Relaxed structures: W2Co3Ni3

In W2Co3Ni3, a fraction x of the Ni atoms was replaced by Cu. Every composition used one cell of 8 atoms with 3 of these sites, and the atoms and the lattice relaxed.

W2Co3Cu3 (R32), relaxed in PBEsol (VASP):
{"group": "R32", "cell": {"a": 6.761, "c": 7.24}, "sites": [["Co", "9d", 0, 0.3045, 0], ["Cu", "9e", 0, 0.7591, 0.5], ["W", "6c", 0, 0, 0.2036]]}
